LiCu2N2 (I4/mmm)

This crystal was built from LiCu2P2 (I4/mmm) by replacing P by N.

VASP relaxed the cell in r2SCAN, with PBE PAW potentials (Li_sv, N, Cu), a 520 eV cutoff, Gaussian smearing of 0.1 eV. A copy was also relaxed with PBEsol (VASP) and the machine-learned potential PET-OMat-S.

Computing times, on virtual CPUs of a shared Intel Xeon server
Method | k-points | One run
r2SCAN (VASP) | 10×10×10 | 3.4 min on 1 CPU
PBEsol (VASP) | 10×10×10 | 42 s on 1 CPU
PET-OMat-S | n/a | under 1 s on 1 CPU
One run is the wall time to compute the 5-atom cell from scratch, at fixed geometry with those k-points, plus any analysis of its bands, orbitals and charges, which differs between methods.

A machine-learned potential finds that this structure, once disturbed, distorts and gains at least 282 meV per atom. The density of states is a broadened average over interpolated bands, and can be 20% or more from the value at the Fermi level itself.

data_LiCu2N2
_symmetry_space_group_name_H-M 'I4/mmm'
_symmetry_Int_Tables_number 139
_cell_length_a 3.417
_cell_length_b 3.417
_cell_length_c 8.046
_cell_angle_alpha 90
_cell_angle_beta 90
_cell_angle_gamma 90
loop_
_atom_site_label
_atom_site_fract_x
_atom_site_fract_y
_atom_site_fract_z
Li1 0 0 0
N1 0 0 0.4138
Cu1 0 0.5 0.25

At 0 K, PBEsol finds it unstable, with imaginary vibration at the zone centre (down to 31i cm⁻¹). In r2SCAN it is unstable against its elements.

Method | Formation energy (eV/atom) | Volume per atom (Å³) | Density of states at E_F (states/eV per atom) | Highest phonon at Γ (cm⁻¹)
r2SCAN | 0.365 | 9.39 | 0.21 | n/a
PBEsol | 0.313 | 9.26 | 0.22 | 941
PET-OMat-S | 0.387 | 9.62 | n/a | 893

It has no band gap in r2SCAN, and the states at the Fermi level are mainly N p and Cu d.